Relaxed structures: HfTiCO

In HfTiCO, one Ti atom in 7 was replaced by Zr or Sn. All runs used one cell of 28 atoms, in which the atoms and the lattice relaxed.

Zr substituting for Ti in HfTiCO (R3m), 1 in 7, relaxed in PBEsol (VASP):
{"group": "R3", "cell": {"a": 8.328, "c": 15.531}, "sites": [["C", "3a", 0, 0, 0.5322], ["C", "9b", 0.0465, 0.2374, 0.1987], ["C", "9b", 0.1391, 0.7157, 0.533], ["Hf", "3a", 0, 0, 0.2805], ["Hf", "9b", 0.048, 0.2384, 0.9465], ["Hf", "9b", 0.1441, 0.7166, 0.28], ["O", "3a", 0, 0, 0.0369], ["O", "9b", 0.0512, 0.2493, 0.7022], ["O", "9b", 0.1429, 0.7141, 0.0366], ["Ti", "9b", 0.0456, 0.2353, 0.462], ["Ti", "9b", 0.1427, 0.7117, 0.7954], ["Zr", "3a", 0, 0, 0.7869]]}

Sn substituting for Ti in HfTiCO (R3m), 1 in 7, relaxed in PBEsol (VASP):
{"group": "R3", "cell": {"a": 8.399, "c": 15.49}, "sites": [["C", "3a", 0, 0, 0.4649], ["C", "9b", 0.0536, 0.8047, 0.1357], ["C", "9b", 0.1436, 0.428, 0.4661], ["Hf", "3a", 0, 0, 0.7186], ["Hf", "9b", 0.0511, 0.8158, 0.3826], ["Hf", "9b", 0.1469, 0.4273, 0.7228], ["O", "3a", 0, 0, 0.9651], ["O", "9b", 0.0449, 0.8069, 0.6306], ["O", "9b", 0.1059, 0.3842, 0.965], ["Sn", "3a", 0, 0, 0.214], ["Ti", "9b", 0.0418, 0.8154, 0.8723], ["Ti", "9b", 0.1444, 0.4405, 0.2041]]}
